Relaxed structures: TaTi2C3

Films of TaTi2C3 were cut with (10-10) or (11-20) faces. Each has the bulk's composition, and bare surfaces. Indices refer to the conventional cell of the ordered crystal (P-3m1). On the cubic axes of the simpler crystal in which Ti and Ta aren't told apart, (10-10) is of the type {211} and (11-20) is of the type {110}. The in-plane lattice was held at the bulk's, and all atoms relaxed.

The (10-10) surface of TaTi2C3 (P-3m1), 10.7 Å film, relaxed in r2SCAN:
24
Lattice="3.1 0 0 0 7.5599 0 0 0 22.7797" pbc="T T F"
C 0 5.045 6.628
Ti 0 1.21 6.713
Ta 1.55 3.928 7.327
C 1.55 0.124 7.359
Ti 0 6.301 8.206
C 0 2.486 8.254
C 1.55 5.064 9.116
Ti 1.55 1.244 9.214
Ta 0 3.769 10.045
C 0 0.001 10.073
C 1.55 2.501 10.944
Ti 1.55 6.325 10.912
C 0 5.059 11.835
Ti 0 1.235 11.868
Ta 1.55 3.791 12.735
C 1.55 7.559 12.707
Ti 0 6.316 13.566
C 0 2.496 13.664
C 1.55 5.074 14.525
Ti 1.55 1.259 14.574
C 0 7.435 15.42
Ta 0 3.632 15.453
Ti 1.55 6.35 16.067
C 1.55 2.515 16.152

The (10-10) surface of TaTi2C3 (P-3m1), 10.7 Å film, relaxed in PBEsol:
24
Lattice="3.0796 0 0 0 7.5034 0 0 0 22.7797" pbc="T T F"
C 0 5.027 6.648
Ti 0 1.183 6.733
C 1.54 0.103 7.383
Ta 1.54 3.896 7.369
C 0 2.469 8.26
Ti 0 6.264 8.253
C 1.54 5.033 9.136
Ti 1.54 1.24 9.224
C 0 0.004 10.076
Ta 0 3.749 10.059
C 1.54 2.471 10.946
Ti 1.54 6.276 10.923
C 0 5.032 11.834
Ti 0 1.227 11.857
Ta 1.54 3.754 12.721
C 1.54 7.499 12.703
C 0 2.471 13.644
Ti 0 6.264 13.555
Ti 1.54 1.239 14.527
C 1.54 5.034 14.52
Ta 0 3.608 15.411
C 0 7.401 15.396
Ti 1.54 6.32 16.047
C 1.54 2.476 16.131

The (11-20) surface of TaTi2C3 (P-3m1), 9.2 Å film, relaxed in r2SCAN:
36
Lattice="7.5599 0 0 0 5.3694 0 0 0 20.6995" pbc="T T F"
C 2.545 0.943 6.465
C 5.015 4.426 6.465
Ti 6.34 0.941 6.646
C 0 2.685 6.556
Ta 3.78 2.685 6.623
Ti 1.22 4.429 6.646
Ta 3.78 0 7.93
C 0 0 7.954
Ti 1.239 1.789 7.989
C 5.059 1.798 7.991
C 2.501 3.571 7.991
Ti 6.321 3.581 7.989
C 2.497 0.89 9.574
Ti 6.317 0.907 9.622
C 0 2.685 9.597
Ta 3.78 2.685 9.615
Ti 1.243 4.463 9.622
C 5.063 4.479 9.574
C 0 0 11.102
Ta 3.78 0 11.085
Ti 1.243 1.778 11.078
C 5.063 1.794 11.125
C 2.497 3.575 11.125
Ti 6.317 3.591 11.078
C 2.501 0.887 12.709
Ti 6.321 0.896 12.71
C 0 2.685 12.745
Ti 1.239 4.473 12.71
C 5.059 4.483 12.709
Ta 3.78 2.685 12.769
C 0 0 14.144
Ta 3.78 0 14.077
Ti 1.22 1.744 14.054
Ti 6.34 3.625 14.054
C 5.015 1.741 14.235
C 2.545 3.628 14.235

The (11-20) surface of TaTi2C3 (P-3m1), 9.2 Å film, relaxed in PBEsol:
36
Lattice="7.5034 0 0 0 5.334 0 0 0 20.6995" pbc="T T F"
C 2.511 0.929 6.483
C 4.992 4.405 6.483
C 0 2.667 6.574
Ta 3.752 2.667 6.637
Ti 6.289 0.926 6.665
Ti 1.214 4.408 6.665
C 0 0 7.986
Ta 3.752 0 7.965
Ti 1.226 1.778 8.017
C 5.026 1.788 8.012
C 2.477 3.546 8.012
Ti 6.277 3.556 8.017
C 2.47 0.883 9.574
Ti 6.271 0.899 9.618
C 0 2.667 9.594
Ta 3.752 2.667 9.611
Ti 1.233 4.435 9.618
C 5.033 4.451 9.574
C 0 0 11.105
Ta 3.752 0 11.088
Ti 1.233 1.768 11.082
C 5.033 1.784 11.126
C 2.47 3.55 11.126
Ti 6.271 3.566 11.082
C 2.477 0.879 12.687
Ti 6.277 0.889 12.682
C 0 2.667 12.713
Ta 3.752 2.667 12.734
Ti 1.226 4.445 12.682
C 5.026 4.455 12.687
Ti 1.214 1.741 14.034
Ti 6.289 3.593 14.034
C 0 0 14.126
Ta 3.752 0 14.062
C 4.992 1.738 14.217
C 2.511 3.596 14.217
